Relaxed structures: Be5Pd

One point defect at a time was put into strained Be5Pd: Be vacancy (site 3 of 3); C interstitial. The perfect cell has 36 atoms. Its lattice was held, and the atoms relaxed.

Be5Pd (Cm), under -0.5% of biaxial strain in the (110) plane, relaxed in PBE (VASP):
{"group": "Cm", "cell": {"a": 7.316, "b": 4.214, "c": 4.243, "beta": 125.45}, "sites": [["Be", "2a", 0.2506, 0.5, 0.2502], ["Be", "2a", 0.375, 0, 0.1256], ["Be", "2a", 0.3751, 0, 0.6247], ["Be", "4b", 0.1245, 0.2502, 0.6246], ["Pd", "2a", 0.0003, 0, 0.0003]]}

A neutral Be vacancy (site 3 of 3) in Be5Pd (Cm), under -0.5% of biaxial strain in the (110) plane, 36-atom cell, relaxed in PBE (VASP):
35
Lattice="-2.9799 -6.3214 -2.1216 -2.9799 6.3214 -2.1216 5.9598 0 -4.2432" pbc="T T T"
Be 0.743 -3.163 -6.356
Be 0.736 -1.045 -6.357
Be -1.491 -0.006 -6.369
Be 0.695 1.068 -6.311
Be 0.695 3.146 -6.311
Be -0.744 -2.109 -5.305
Be -3.718 0.022 -5.296
Be 2.225 0.007 -5.298
Be 2.225 4.207 -5.298
Be 2.211 -4.214 -5.245
Pd -0.026 -4.214 -4.256
Be -2.252 -3.161 -4.25
Be -2.185 1.058 -4.319
Be -2.185 3.156 -4.319
Be 1.489 -2.101 -4.247
Be 3.716 -1.063 -4.235
Be -2.227 -1.036 -4.236
Pd -5.957 0.001 -4.242
Pd 0.007 -0.024 -4.223
Be 3.723 1.056 -4.234
Be 1.501 2.107 -4.242
Pd 0.007 4.238 -4.223
Be -0.697 2.107 -3.254
Be -0.738 -2.129 -3.175
Be -3.722 0.018 -3.181
Be 2.236 0.002 -3.183
Be -1.488 -4.214 -2.104
Pd -2.977 -2.108 -2.12
Be 0.752 -1.071 -2.115
Be -1.488 0.009 -2.131
Be 0.728 1.054 -2.129
Pd -2.969 2.107 -2.14
Be -1.488 4.205 -2.131
Be -0.742 -2.125 -1.06
Be -0.752 2.107 -1.067

A neutral C interstitial in Be5Pd (Cm), under -0.5% of biaxial strain in the (110) plane, 36-atom cell, relaxed in PBE (VASP):
37
Lattice="-2.9799 -6.3214 -2.1216 -2.9799 6.3214 -2.1216 5.9598 0 -4.2432" pbc="T T T"
Be 0.79 -3.13 -6.387
Be 0.748 -1.01 -6.402
Be -1.459 0.018 -6.333
Be 0.764 1.097 -6.33
Pd 3.028 2.094 -6.306
Be 0.782 3.189 -6.331
Be 2.289 -4.205 -5.281
Be -0.716 -2.086 -5.313
Be -3.665 -0.021 -5.262
Be 2.295 0.082 -5.291
Be 2.239 4.229 -5.289
Be -0.751 2.162 -5.238
Be 1.534 -1.792 -4.646
Pd 0.032 -4.25 -4.207
Be -2.16 -3.176 -4.192
Be -2.165 -1.071 -4.187
Be 3.775 -1.015 -4.217
Pd -5.904 0.009 -4.204
Pd 0.027 0.069 -4.227
Be -2.182 1 -4.17
Be 3.787 1.086 -4.209
Be 1.549 2.136 -4.202
Pd 0.085 4.213 -4.142
Be -2.269 3.087 -3.979
C 1.261 -2.592 -3.263
Be -0.605 -2.144 -3.157
Be -3.68 0.001 -3.154
Be 2.3 0.062 -3.154
Be -0.67 2.06 -3.093
Be -1.476 -4.25 -2.07
Pd -2.912 -2.107 -2.116
Be 0.84 -1.121 -2.111
Be -1.416 -0.023 -2.075
Be 0.801 1.02 -2.062
Be -1.427 4.221 -2.029
Be -0.76 -2.056 -0.993
Be -0.67 2.107 -1.01
